Computed properties of In4AlAs5 (Cm)

The starting structure is that of InAs (F-43m), with 1/5 of the In replaced by Al in one ordered arrangement.

How was it computed?
We optimised the atoms and lattice with plane-wave PBEsol in VASP, keeping the symmetry. We then ran the hybrid r2SCANh (VASP) on the result. For comparison we relaxed it with the machine-learned potential PET-OMAD-S.

Computing times, on virtual CPUs of a shared server
Method | k-points | One run
PBEsol (VASP) | 6×6×6 | 4.8 min on 2 CPUs
r2SCANh (VASP) | 3×3×3 | 7.3 min on 8 CPUs
PET-OMAD-S | n/a | under 1 s on 1 CPU
One run is the wall time to compute the 10-atom cell from scratch, at fixed geometry with those k-points, plus any analysis of its bands, orbitals and charges, which differs between methods.

Where are the atoms?
The crystal is monoclinic (Cm). Its primitive cell in fractional coordinates:
a, b, c = 4.25, 7.35, 9.487 Å; α, β, γ = 75.06°, 102.94°, 106.8°
Al 0.3994 0.4487 0.3501
As 0.0023 0.0071 0.9975
As 0.8105 0.4031 0.218
As 0.5889 0.7815 0.3963
As 0.396 0.2072 0.5847
As 0.2023 0.6011 0.8034
In 0.6036 0.0544 0.1528
In 0.1962 0.8458 0.5466
In 0.9975 0.2535 0.7416
In 0.8033 0.6475 0.959

Al has 4 As at 2.46 to 2.50 Å; In has 4 As at 2.62 to 2.64 Å.

What does the calculation predict?
Property | Method and value
Band gap (eV) | PBEsol gives 0.00, r2SCANh gives 1.01
Formation energy (eV/atom) | PBEsol gives −0.237, PET-OMAD-S gives −0.238
Volume per atom (Å³) | PBEsol gives 27.05, PET-OMAD-S gives 27.08
Bulk modulus (GPa) | PET-OMAD-S gives 55

It has no band gap in PBEsol. The tight-binding model GFN1-xTB has no result, as it failed a test of convergence.

What is known of its stability?
At 0 K, PET-OMAD-S finds no imaginary vibration in a supercell of 80 atoms.